Relaxed structures: MgZnI4

Sheets with different numbers of (100) layers were taken from layered MgZnI4, stacked as in the bulk. Indices refer to the conventional cell of the ordered crystal (P2/m). On the hexagonal axes of the simpler crystal in which Mg and Zn aren't told apart, (100) is of the type {0001}. Each sheet stands free in vacuum, and its atoms and in-plane lattice relaxed.

A sheet of MgZnI4 (P2/m), 1 layer, relaxed in PBE+D3(BJ) (VASP):
6
Lattice="7.0785 0 0 0 4.0763 0 0 0 16.3501" pbc="T T F"
I 4.684 0 6.535
I 1.205 2.038 6.498
Mg 0 0 8.175
Zn 3.539 2.038 8.175
I 2.394 0 9.815
I 5.874 2.038 9.852

A sheet of MgZnI4 (P2/m), 2 layers, relaxed in PBE+D3(BJ) (VASP):
12
Lattice="7.0732 0 0 0 4.0723 0 0 0 23.1138" pbc="T T F"
I 4.679 0 6.517
I 1.196 2.036 6.48
Mg 7.069 0 8.162
Zn 3.528 2.036 8.153
I 2.391 0 9.791
I 5.866 2.036 9.835
I 4.695 0 13.323
I 1.22 2.036 13.279
Mg 0.017 0 14.952
Zn 3.558 2.036 14.961
I 2.407 0 16.596
I 5.89 2.036 16.634
